Relaxed structures: Fe3Ge

In Fe3Ge, one Fe atom in 24 (next to 4 Fe and 4 Ge) was replaced by Be or Ca. All runs used one cell of 32 atoms, in which the atoms and the lattice relaxed.

Be substituting for Fe (next to 4 Fe and 4 Ge) in Fe3Ge (Fm-3m), 1 in 24, spin-polarized, relaxed in r2SCAN:
{"group": "F-43m", "cell": {"a": 11.497}, "sites": [["Be", "4a", 0, 0, 0], ["Fe", "4b", 0, 0, 0.5], ["Fe", "4c", 0.25, 0.25, 0.25], ["Fe", "4d", 0.25, 0.25, 0.75], ["Fe", "16e", 0.1247, 0.1247, 0.6247], ["Fe", "16e", 0.125, 0.125, 0.125], ["Fe", "24f", 0, 0, 0.248], ["Fe", "24g", 0.0002, 0.25, 0.75], ["Ge", "16e", 0.122, 0.122, 0.378], ["Ge", "16e", 0.1255, 0.1255, 0.8745]]}

Be substituting for Fe (next to 4 Fe and 4 Ge) in Fe3Ge (Fm-3m), 1 in 24, spin-polarized, relaxed in PBEsol:
{"group": "F-43m", "cell": {"a": 11.235}, "sites": [["Be", "4a", 0, 0, 0], ["Fe", "4b", 0, 0, 0.5], ["Fe", "4c", 0.25, 0.25, 0.25], ["Fe", "4d", 0.25, 0.25, 0.75], ["Fe", "16e", 0.1233, 0.1233, 0.1233], ["Fe", "16e", 0.1246, 0.1246, 0.6246], ["Fe", "24f", 0, 0, 0.2468], ["Fe", "24g", 0.0001, 0.25, 0.25], ["Ge", "16e", 0.1247, 0.1247, 0.3753], ["Ge", "16e", 0.1255, 0.1255, 0.8745]]}

Be substituting for Fe (next to 4 Fe and 4 Ge) in Fe3Ge (Fm-3m), 1 in 24, spin-polarized, relaxed in r2SCAN+rVV10:
{"group": "F-43m", "cell": {"a": 11.454}, "sites": [["Be", "4a", 0, 0, 0], ["Fe", "4b", 0, 0, 0.5], ["Fe", "4c", 0.25, 0.25, 0.25], ["Fe", "4d", 0.25, 0.25, 0.75], ["Fe", "16e", 0.1247, 0.1247, 0.6247], ["Fe", "16e", 0.125, 0.125, 0.125], ["Fe", "24f", 0, 0, 0.2481], ["Fe", "24g", 0.0002, 0.25, 0.75], ["Ge", "16e", 0.1222, 0.1222, 0.3778], ["Ge", "16e", 0.1255, 0.1255, 0.8745]]}

Ca substituting for Fe (next to 4 Fe and 4 Ge) in Fe3Ge (Fm-3m), 1 in 24, spin-polarized, relaxed in r2SCAN:
{"group": "F-43m", "cell": {"a": 11.702}, "sites": [["Ca", "4a", 0, 0, 0], ["Fe", "4b", 0, 0, 0.5], ["Fe", "4c", 0.25, 0.25, 0.25], ["Fe", "4d", 0.25, 0.25, 0.75], ["Fe", "16e", 0.1245, 0.1245, 0.6245], ["Fe", "16e", 0.1328, 0.1328, 0.1328], ["Fe", "24f", 0, 0, 0.2512], ["Fe", "24g", 0.0019, 0.25, 0.25], ["Ge", "16e", 0.1213, 0.1213, 0.3787], ["Ge", "16e", 0.1358, 0.1358, 0.8642]]}

Ca substituting for Fe (next to 4 Fe and 4 Ge) in Fe3Ge (Fm-3m), 1 in 24, spin-polarized, relaxed in PBEsol:
{"group": "F-43m", "cell": {"a": 11.409}, "sites": [["Ca", "4a", 0, 0, 0], ["Fe", "4b", 0, 0, 0.5], ["Fe", "4c", 0.25, 0.25, 0.25], ["Fe", "4d", 0.25, 0.25, 0.75], ["Fe", "16e", 0.124, 0.124, 0.624], ["Fe", "16e", 0.1307, 0.1307, 0.1307], ["Fe", "24f", 0, 0, 0.2525], ["Fe", "24g", 0.0011, 0.25, 0.25], ["Ge", "16e", 0.1242, 0.1242, 0.3758], ["Ge", "16e", 0.1329, 0.1329, 0.8671]]}

Ca substituting for Fe (next to 4 Fe and 4 Ge) in Fe3Ge (Fm-3m), 1 in 24, spin-polarized, relaxed in r2SCAN+rVV10:
{"group": "F-43m", "cell": {"a": 11.659}, "sites": [["Ca", "4a", 0, 0, 0], ["Fe", "4b", 0, 0, 0.5], ["Fe", "4c", 0.25, 0.25, 0.25], ["Fe", "4d", 0.25, 0.25, 0.75], ["Fe", "16e", 0.1246, 0.1246, 0.6246], ["Fe", "16e", 0.1325, 0.1325, 0.1325], ["Fe", "24f", 0, 0, 0.2512], ["Fe", "24g", 0.0019, 0.25, 0.25], ["Ge", "16e", 0.1214, 0.1214, 0.3786], ["Ge", "16e", 0.1356, 0.1356, 0.8644]]}
